Relaxed structures: Sn2S3Se

Sheets with different numbers of (001) layers were taken from layered Sn2S3Se, stacked as in the bulk. Indices refer to the conventional cell of the ordered crystal (Pm). On the hexagonal axes of the simpler crystal in which S and Se aren't told apart, (001) is of the type {0001}. Each sheet stands free in vacuum, and its atoms and in-plane lattice relaxed.

Sn2S3Se (Pm), relaxed in PBE+D3(BJ):
{"group": "Pm", "cell": {"a": 6.421, "b": 3.712, "c": 11.798, "beta": 90.36}, "sites": [["S", "1a", 0.0041, 0, 0.4938], ["S", "1a", 0.6673, 0, 0.2453], ["S", "1a", 0.9973, 0, 0.0057], ["S", "1b", 0.1683, 0.5, 0.2449], ["S", "1b", 0.4998, 0.5, 0.0043], ["S", "1b", 0.8317, 0.5, 0.7558], ["Se", "1a", 0.3267, 0, 0.7427], ["Se", "1b", 0.505, 0.5, 0.5078], ["Sn", "1a", 0.3343, 0, 0.3694], ["Sn", "1a", 0.6655, 0, 0.8791], ["Sn", "1b", 0.1622, 0.5, 0.8818], ["Sn", "1b", 0.8377, 0.5, 0.3693]]}

A sheet of Sn2S3Se (Pm), 1 layer, relaxed in PBE+D3(BJ):
6
Lattice="6.4105 0 0 0 3.7068 0 0 0 16.1015" pbc="T T F"
S 4.261 0 6.5
S 1.06 1.853 6.493
Sn 2.117 0 7.968
Sn 5.342 1.853 7.972
S 6.406 0 9.437
Se 3.193 1.853 9.608

A sheet of Sn2S3Se (Pm), 2 layers, relaxed in PBE+D3(BJ):
12
Lattice="6.4151 0 0 0 3.7088 0 0 0 21.9762" pbc="T T F"
S 4.26 0 6.49
S 1.057 1.854 6.485
Sn 2.113 0 7.958
Sn 5.343 1.854 7.959
S 6.401 0 9.428
Se 3.198 1.854 9.593
Se 2.045 0 12.381
S 5.281 1.854 12.536
Sn 4.207 0 13.995
Sn 0.979 1.854 14.025
S 6.328 0 15.49
S 3.134 1.854 15.475

A sheet of Sn2S3Se (Pm), 3 layers, relaxed in PBE+D3(BJ):
18
Lattice="6.4168 0 0 0 3.7099 0 0 0 27.9016" pbc="T T F"
S 4.261 0 6.484
S 1.057 1.855 6.48
Sn 2.114 0 7.953
Sn 5.345 1.855 7.953
S 6.403 0 9.422
Se 3.199 1.855 9.587
Se 2.042 0 12.372
S 5.28 1.855 12.527
Sn 4.205 0 13.983
Sn 0.975 1.855 14.014
S 6.326 0 15.477
S 3.131 1.855 15.461
S 4.193 0 18.321
S 0.99 1.855 18.313
Sn 2.048 0 19.785
Sn 5.275 1.855 19.788
S 6.34 0 21.252
Se 3.124 1.855 21.423

A sheet of Sn2S3Se (Pm), 4 layers, relaxed in PBE+D3(BJ):
24
Lattice="6.4179 0 0 0 3.7103 0 0 0 33.7762" pbc="T T F"
S 4.261 0 6.488
S 1.057 1.855 6.483
Sn 2.114 0 7.956
Sn 5.345 1.855 7.956
S 6.403 0 9.425
Se 3.199 1.855 9.59
Se 2.041 0 12.369
S 5.279 1.855 12.524
Sn 4.204 0 13.98
Sn 0.974 1.855 14.01
S 6.325 0 15.473
S 3.13 1.855 15.457
S 4.191 0 18.306
S 0.987 1.855 18.302
Sn 2.044 0 19.771
Sn 5.275 1.855 19.771
S 6.334 0 21.239
Se 3.129 1.855 21.405
Se 1.972 0 24.186
S 5.21 1.855 24.341
Sn 4.136 0 25.799
Sn 0.905 1.855 25.829
S 6.256 0 27.294
S 3.062 1.855 27.278
